Relaxed structures: BaPb2F6

Hydrostatic pressure was applied to BaPb2F6. The atoms and the lattice relaxed at each pressure.

BaPb2F6 (Immm), at 2.5 GPa, relaxed in r2SCAN:
{"group": "Immm", "cell": {"a": 4.217, "b": 5.946, "c": 12.579}, "sites": [["Ba", "2a", 0, 0, 0], ["F", "4h", 0, 0.2395, 0.5], ["F", "8l", 0, 0.2563, 0.1716], ["Pb", "4i", 0, 0, 0.3317]]}

BaPb2F6 (Immm), at 2.5 GPa, relaxed in PBEsol:
{"group": "Immm", "cell": {"a": 4.194, "b": 5.91, "c": 12.51}, "sites": [["Ba", "2a", 0, 0, 0], ["F", "4h", 0, 0.2409, 0.5], ["F", "8l", 0, 0.2557, 0.1711], ["Pb", "4i", 0, 0, 0.3319]]}

BaPb2F6 (Immm), at 5 GPa, relaxed in r2SCAN:
{"group": "Immm", "cell": {"a": 4.178, "b": 5.892, "c": 12.458}, "sites": [["Ba", "2a", 0, 0, 0], ["F", "4h", 0, 0.2392, 0.5], ["F", "8l", 0, 0.2567, 0.1714], ["Pb", "4i", 0, 0, 0.3318]]}

BaPb2F6 (Immm), at 5 GPa, relaxed in PBEsol:
{"group": "Immm", "cell": {"a": 4.155, "b": 5.856, "c": 12.39}, "sites": [["Ba", "2a", 0, 0, 0], ["F", "4h", 0, 0.2407, 0.5], ["F", "8l", 0, 0.256, 0.1709], ["Pb", "4i", 0, 0, 0.332]]}

BaPb2F6 (Immm), at 7.5 GPa, relaxed in r2SCAN:
{"group": "Immm", "cell": {"a": 4.143, "b": 5.844, "c": 12.35}, "sites": [["Ba", "2a", 0, 0, 0], ["F", "4h", 0, 0.2391, 0.5], ["F", "8l", 0, 0.257, 0.1713], ["Pb", "4i", 0, 0, 0.3319]]}

BaPb2F6 (Immm), at 7.5 GPa, relaxed in PBEsol:
{"group": "Immm", "cell": {"a": 4.121, "b": 5.808, "c": 12.283}, "sites": [["Ba", "2a", 0, 0, 0], ["F", "4h", 0, 0.2406, 0.5], ["F", "8l", 0, 0.2563, 0.1708], ["Pb", "4i", 0, 0, 0.332]]}

BaPb2F6 (Immm), at 10 GPa, relaxed in r2SCAN:
{"group": "Immm", "cell": {"a": 4.112, "b": 5.802, "c": 12.252}, "sites": [["Ba", "2a", 0, 0, 0], ["F", "4h", 0, 0.239, 0.5], ["F", "8l", 0, 0.2572, 0.1712], ["Pb", "4i", 0, 0, 0.3319]]}

BaPb2F6 (Immm), at 10 GPa, relaxed in PBEsol:
{"group": "Immm", "cell": {"a": 4.09, "b": 5.766, "c": 12.186}, "sites": [["Ba", "2a", 0, 0, 0], ["F", "4h", 0, 0.2406, 0.5], ["F", "8l", 0, 0.2565, 0.1708], ["Pb", "4i", 0, 0, 0.3321]]}
